Relaxed structures: Mg3Cd

The outermost plane of Cd on both faces of a (10-11) film of Mg3Cd was replaced by Ag, Au or Hg. The film has 16 atoms in its cell. They relaxed, at the in-plane lattice that an earlier step gave it.

A (10-11) film of Mg3Cd, about 7 Å thick, relaxed in PBEsol (VASP):
16
Lattice="6.2429 0 0 -3.1215 7.3678 0 0 0 19.7432" pbc="T T F"
Mg 3.121 6.88 6.478
Cd 0 6.912 6.683
Mg 1.554 1.828 7.66
Mg 4.688 1.828 7.66
Mg -1.565 4.96 8.245
Mg 1.565 4.96 8.245
Mg 0 7.319 9.682
Cd 3.121 7.258 9.729
Cd 3.121 3.016 10.014
Mg 0 2.955 10.062
Mg -1.565 5.314 11.498
Mg 1.565 5.314 11.498
Mg 1.567 1.077 12.083
Mg 4.676 1.077 12.083
Cd 0 3.361 13.061
Mg 3.121 3.394 13.266

A (10-11) film of Mg3Cd, about 7 Å thick, with Ag for the outermost Cd, relaxed in PBEsol (VASP):
16
Lattice="6.2429 0 0 -3.1215 7.3678 0 0 0 19.7878" pbc="T T F"
Mg 3.121 6.893 6.535
Ag 0 6.964 6.974
Mg 1.562 1.836 7.643
Mg 4.681 1.836 7.643
Mg -1.55 4.978 8.272
Mg 1.55 4.978 8.272
Mg 0 7.358 9.71
Cd 3.121 7.242 9.807
Cd 3.121 3.032 9.981
Mg 0 2.916 10.078
Mg -1.55 5.295 11.516
Mg 1.55 5.295 11.516
Mg 1.559 1.07 12.144
Mg 4.684 1.07 12.144
Ag 0 3.309 12.814
Mg 3.121 3.38 13.253

A (10-11) film of Mg3Cd, about 7 Å thick, with Au for the outermost Cd, relaxed in PBEsol (VASP):
16
Lattice="6.2429 0 0 -3.1215 7.3678 0 0 0 19.7878" pbc="T T F"
Mg 3.121 6.892 6.544
Au 0 6.982 7.106
Mg 1.57 1.811 7.642
Mg 4.672 1.811 7.642
Mg -1.542 4.989 8.253
Mg 1.542 4.989 8.253
Mg 0 7.363 9.749
Cd 3.121 7.224 9.824
Mg 0 2.91 10.039
Cd 3.121 3.049 9.963
Mg -1.542 5.285 11.535
Mg 1.542 5.285 11.535
Mg 1.551 1.095 12.146
Mg 4.692 1.095 12.146
Au 0 3.291 12.682
Mg 3.121 3.382 13.244

A (10-11) film of Mg3Cd, about 7 Å thick, with Hg for the outermost Cd, relaxed in PBEsol (VASP):
16
Lattice="6.2429 0 0 -3.1215 7.3678 0 0 0 19.7878" pbc="T T F"
Mg 3.121 6.876 6.504
Hg 0 6.92 6.819
Mg 1.557 1.826 7.659
Mg 4.686 1.826 7.659
Mg -1.565 4.96 8.262
Mg 1.565 4.96 8.262
Mg 0 7.333 9.731
Cd 3.121 7.256 9.755
Cd 3.121 3.017 10.032
Mg 0 2.941 10.057
Mg -1.565 5.314 11.526
Mg 1.565 5.314 11.526
Mg 1.565 1.079 12.129
Mg 4.678 1.079 12.129
Hg 0 3.353 12.969
Mg 3.121 3.397 13.284
